Relaxed structures: GeO2

Shear strain was applied to GeO2 between [001] and [110]. The strain is the decrease of the right angle between them, in hundredths of a radian. Only the atoms relaxed in the strained cells.

GeO2 (P42/mnm), relaxed in MS1 (VASP):
{"group": "P4_2/mnm", "cell": {"a": 4.425, "c": 2.873}, "sites": [["Ge", "2a", 0, 0, 0], ["O", "4f", 0.193, 0.807, 0.5]]}

GeO2 (P42/mnm), relaxed in B3LYP (our DFT code):
{"group": "P4_2/mnm", "cell": {"a": 4.452, "c": 2.883}, "sites": [["Ge", "2a", 0, 0, 0], ["O", "4f", 0.193, 0.807, 0.5]]}

GeO2 (P42/mnm), +2.25% shear strain between [001] and [110], relaxed in HSE06 (our DFT code):
{"group": "C2/m", "cell": {"a": 6.235, "b": 6.235, "c": 2.862, "beta": 91.29}, "sites": [["Ge", "2a", 0, 0, 0], ["Ge", "2d", 0, 0.5, 0.5], ["O", "4h", 0, 0.1937, 0.5], ["O", "4i", 0.1937, 0.5, 0.0021]]}

GeO2 (P42/mnm), +2.25% shear strain between [001] and [110], relaxed in PBEsol (GPAW):
{"group": "C2/m", "cell": {"a": 6.273, "b": 6.272, "c": 2.893, "beta": 91.29}, "sites": [["Ge", "2a", 0, 0, 0], ["Ge", "2d", 0, 0.5, 0.5], ["O", "4h", 0, 0.1939, 0.5], ["O", "4i", 0.194, 0.5, 0.0029]]}

GeO2 (P42/mnm), +2.25% shear strain between [001] and [110], relaxed in r2SCAN (our DFT code):
{"group": "C2/m", "cell": {"a": 6.238, "b": 6.237, "c": 2.87, "beta": 91.29}, "sites": [["Ge", "2a", 0, 0, 0], ["Ge", "2d", 0, 0.5, 0.5], ["O", "4h", 0, 0.194, 0.5], ["O", "4i", 0.194, 0.5, 0.0021]]}

GeO2 (P42/mnm), +2.25% shear strain between [001] and [110], relaxed in MS1 (VASP):
{"group": "C2/m", "cell": {"a": 6.258, "b": 6.258, "c": 2.873, "beta": 91.29}, "sites": [["Ge", "2a", 0, 0, 0], ["Ge", "2d", 0, 0.5, 0.5], ["O", "4h", 0, 0.193, 0.5], ["O", "4i", 0.193, 0.5, 0.0012]]}

GeO2 (P42/mnm), +2.25% shear strain between [001] and [110], relaxed in B3LYP (our DFT code):
{"group": "C2/m", "cell": {"a": 6.297, "b": 6.296, "c": 2.884, "beta": 91.29}, "sites": [["Ge", "2a", 0, 0, 0], ["Ge", "2d", 0, 0.5, 0.5], ["O", "4h", 0, 0.193, 0.5], ["O", "4i", 0.1931, 0.5, 0.0017]]}

GeO2 (P42/mnm), +4.5% shear strain between [001] and [110], relaxed in HSE06 (our DFT code):
{"group": "C2/m", "cell": {"a": 6.236, "b": 6.235, "c": 2.863, "beta": 92.58}, "sites": [["Ge", "2a", 0, 0, 0], ["Ge", "2d", 0, 0.5, 0.5], ["O", "4h", 0, 0.1937, 0.5], ["O", "4i", 0.1938, 0.5, 0.0043]]}

GeO2 (P42/mnm), +4.5% shear strain between [001] and [110], relaxed in PBEsol (GPAW):
{"group": "C2/m", "cell": {"a": 6.274, "b": 6.272, "c": 2.894, "beta": 92.58}, "sites": [["Ge", "2a", 0, 0, 0], ["Ge", "2d", 0, 0.5, 0.5], ["O", "4h", 0, 0.194, 0.5], ["O", "4i", 0.1941, 0.5, 0.0059]]}

GeO2 (P42/mnm), +4.5% shear strain between [001] and [110], relaxed in MS1 (VASP):
{"group": "C2/m", "cell": {"a": 6.259, "b": 6.258, "c": 2.874, "beta": 92.58}, "sites": [["Ge", "2a", 0, 0, 0], ["Ge", "2d", 0, 0.5, 0.5], ["O", "4h", 0, 0.193, 0.5], ["O", "4i", 0.1931, 0.5, 0.0024]]}

GeO2 (P42/mnm), +4.5% shear strain between [001] and [110], relaxed in B3LYP (our DFT code):
{"group": "C2/m", "cell": {"a": 6.298, "b": 6.296, "c": 2.884, "beta": 92.58}, "sites": [["Ge", "2a", 0, 0, 0], ["Ge", "2d", 0, 0.5, 0.5], ["O", "4h", 0, 0.1931, 0.5], ["O", "4i", 0.1932, 0.5, 0.0033]]}

GeO2 (P42/mnm), +6.75% shear strain between [001] and [110], relaxed in HSE06 (our DFT code):
{"group": "C2/m", "cell": {"a": 6.238, "b": 6.235, "c": 2.864, "beta": 93.87}, "sites": [["Ge", "2a", 0, 0, 0], ["Ge", "2d", 0, 0.5, 0.5], ["O", "4h", 0, 0.1938, 0.5], ["O", "4i", 0.1941, 0.5, 0.0065]]}

GeO2 (P42/mnm), +6.75% shear strain between [001] and [110], relaxed in PBEsol (GPAW):
{"group": "C2/m", "cell": {"a": 6.276, "b": 6.272, "c": 2.895, "beta": 93.87}, "sites": [["Ge", "2a", 0, 0, 0], ["Ge", "2d", 0, 0.5, 0.5], ["O", "4h", 0, 0.194, 0.5], ["O", "4i", 0.1943, 0.5, 0.0089]]}

GeO2 (P42/mnm), +6.75% shear strain between [001] and [110], relaxed in r2SCAN (our DFT code):
{"group": "C2/m", "cell": {"a": 6.241, "b": 6.237, "c": 2.872, "beta": 93.87}, "sites": [["Ge", "2a", 0, 0, 0], ["Ge", "2d", 0, 0.5, 0.5], ["O", "4h", 0, 0.1941, 0.5], ["O", "4i", 0.1944, 0.5, 0.0065]]}

GeO2 (P42/mnm), +6.75% shear strain between [001] and [110], relaxed in AM05 (Quantum ESPRESSO):
{"group": "C2/m", "cell": {"a": 6.284, "b": 6.28, "c": 2.885, "beta": 93.87}, "sites": [["Ge", "2a", 0, 0, 0], ["Ge", "2d", 0, 0.5, 0.5], ["O", "4h", 0, 0.1935, 0.5], ["O", "4i", 0.1938, 0.5, 0.0069]]}

GeO2 (P42/mnm), +6.75% shear strain between [001] and [110], relaxed in MS1 (VASP):
{"group": "C2/m", "cell": {"a": 6.261, "b": 6.258, "c": 2.874, "beta": 93.87}, "sites": [["Ge", "2a", 0, 0, 0], ["Ge", "2d", 0, 0.5, 0.5], ["O", "4h", 0, 0.193, 0.5], ["O", "4i", 0.1934, 0.5, 0.0038]]}

GeO2 (P42/mnm), +6.75% shear strain between [001] and [110], relaxed in B3LYP (our DFT code):
{"group": "C2/m", "cell": {"a": 6.3, "b": 6.296, "c": 2.885, "beta": 93.87}, "sites": [["Ge", "2a", 0, 0, 0], ["Ge", "2d", 0, 0.5, 0.5], ["O", "4h", 0, 0.1931, 0.5], ["O", "4i", 0.1935, 0.5, 0.0051]]}
